Relaxed structures: La4As2SSe2

A uniaxial stress strained La4As2SSe2 along [010]. Positive strain is tensile. Indices refer to the conventional cell of the ordered crystal (C2/m). The atoms and the rest of the lattice relaxed, so that the only stress is the imposed one.

La4As2SSe2 (C2/m), relaxed in r2SCAN (VASP):
{"group": "C2/m", "cell": {"a": 16.314, "b": 4.397, "c": 7.451, "beta": 102.45}, "sites": [["As", "4i", 0.1562, 0.5, 0.0426], ["La", "4i", 0.0119, 0.5, 0.2457], ["La", "4i", 0.249, 0.5, 0.7538], ["S", "2a", 0, 0, 0], ["Se", "4i", 0.1193, 0, 0.526]]}

La4As2SSe2 (C2/m), relaxed in PBEsol (VASP):
{"group": "C2/m", "cell": {"a": 15.886, "b": 4.289, "c": 7.309, "beta": 100.94}, "sites": [["As", "4i", 0.1552, 0.5, 0.0427], ["La", "4i", 0.0078, 0.5, 0.2512], ["La", "4i", 0.2497, 0, 0.2529], ["S", "2a", 0, 0, 0], ["Se", "4i", 0.1172, 0, 0.5357]]}

La4As2SSe2 (C2/m), -2% uniaxial strain along [010], relaxed in r2SCAN (VASP):
{"group": "C2/m", "cell": {"a": 16.375, "b": 4.31, "c": 7.457, "beta": 101.41}, "sites": [["As", "4i", 0.1558, 0.5, 0.0437], ["La", "4i", 0.0099, 0.5, 0.2471], ["La", "4i", 0.2481, 0.5, 0.7532], ["S", "2a", 0, 0, 0], ["Se", "4i", 0.1175, 0, 0.5287]]}

La4As2SSe2 (C2/m), -2% uniaxial strain along [010], relaxed in PBEsol (VASP):
{"group": "C2/m", "cell": {"a": 15.966, "b": 4.203, "c": 7.342, "beta": 100.31}, "sites": [["As", "4i", 0.1543, 0.5, 0.0413], ["La", "4i", 0.0072, 0.5, 0.2524], ["La", "4i", 0.2497, 0.5, 0.7474], ["S", "2a", 0, 0, 0], ["Se", "4i", 0.1165, 0, 0.5356]]}

La4As2SSe2 (C2/m), -1% uniaxial strain along [010], relaxed in r2SCAN (VASP):
{"group": "C2/m", "cell": {"a": 16.344, "b": 4.354, "c": 7.453, "beta": 101.92}, "sites": [["As", "4i", 0.156, 0.5, 0.0433], ["La", "4i", 0.0109, 0.5, 0.2464], ["La", "4i", 0.2485, 0.5, 0.7534], ["S", "2a", 0, 0, 0], ["Se", "4i", 0.1184, 0, 0.5274]]}

La4As2SSe2 (C2/m), -1% uniaxial strain along [010], relaxed in PBEsol (VASP):
{"group": "C2/m", "cell": {"a": 15.926, "b": 4.246, "c": 7.325, "beta": 100.62}, "sites": [["As", "4i", 0.1548, 0.5, 0.042], ["La", "4i", 0.0074, 0.5, 0.2518], ["La", "4i", 0.25, 0.5, 0.7472], ["S", "2a", 0, 0, 0], ["Se", "4i", 0.1169, 0, 0.5357]]}

La4As2SSe2 (C2/m), +1% uniaxial strain along [010], relaxed in r2SCAN (VASP):
{"group": "C2/m", "cell": {"a": 16.292, "b": 4.442, "c": 7.454, "beta": 103.08}, "sites": [["As", "4i", 0.1563, 0.5, 0.0417], ["La", "4i", 0.0135, 0.5, 0.245], ["La", "4i", 0.2494, 0.5, 0.7543], ["S", "2a", 0, 0, 0], ["Se", "4i", 0.1204, 0, 0.5241]]}

La4As2SSe2 (C2/m), +1% uniaxial strain along [010], relaxed in PBEsol (VASP):
{"group": "C2/m", "cell": {"a": 15.848, "b": 4.332, "c": 7.294, "beta": 101.27}, "sites": [["As", "4i", 0.1556, 0.5, 0.0433], ["La", "4i", 0.0081, 0.5, 0.2506], ["La", "4i", 0.2494, 0, 0.2529], ["S", "2a", 0, 0, 0], ["Se", "4i", 0.1177, 0, 0.5357]]}

La4As2SSe2 (C2/m), +2% uniaxial strain along [010], relaxed in r2SCAN (VASP):
{"group": "C2/m", "cell": {"a": 16.274, "b": 4.486, "c": 7.462, "beta": 103.7}, "sites": [["As", "4i", 0.1565, 0.5, 0.0405], ["La", "4i", 0.0149, 0.5, 0.2443], ["La", "4i", 0.2499, 0.5, 0.7551], ["S", "2a", 0, 0, 0], ["Se", "4i", 0.1215, 0, 0.5221]]}

La4As2SSe2 (C2/m), +2% uniaxial strain along [010], relaxed in PBEsol (VASP):
{"group": "C2/m", "cell": {"a": 15.811, "b": 4.374, "c": 7.28, "beta": 101.61}, "sites": [["As", "4i", 0.156, 0.5, 0.0439], ["La", "4i", 0.0085, 0.5, 0.2501], ["La", "4i", 0.249, 0, 0.2529], ["S", "2a", 0, 0, 0], ["Se", "4i", 0.1181, 0, 0.5355]]}

La4As2SSe2 (C2/m), +2% uniaxial strain along [010], other dimensions held, relaxed in r2SCAN (VASP):
{"group": "C2/m", "cell": {"a": 16.314, "b": 4.486, "c": 7.452, "beta": 102.45}, "sites": [["As", "4i", 0.1565, 0.5, 0.0434], ["La", "4i", 0.0131, 0.5, 0.244], ["La", "4i", 0.2497, 0, 0.2451], ["S", "2a", 0, 0, 0], ["Se", "4i", 0.1205, 0, 0.5245]]}

La4As2SSe2 (C2/m), +2% uniaxial strain along [010], other dimensions held, relaxed in PBEsol (VASP):
{"group": "C2/m", "cell": {"a": 15.886, "b": 4.374, "c": 7.309, "beta": 100.94}, "sites": [["As", "4i", 0.1558, 0.5, 0.0445], ["La", "4i", 0.0078, 0.5, 0.2492], ["La", "4i", 0.2488, 0, 0.252], ["S", "2a", 0, 0, 0], ["Se", "4i", 0.118, 0, 0.5354]]}
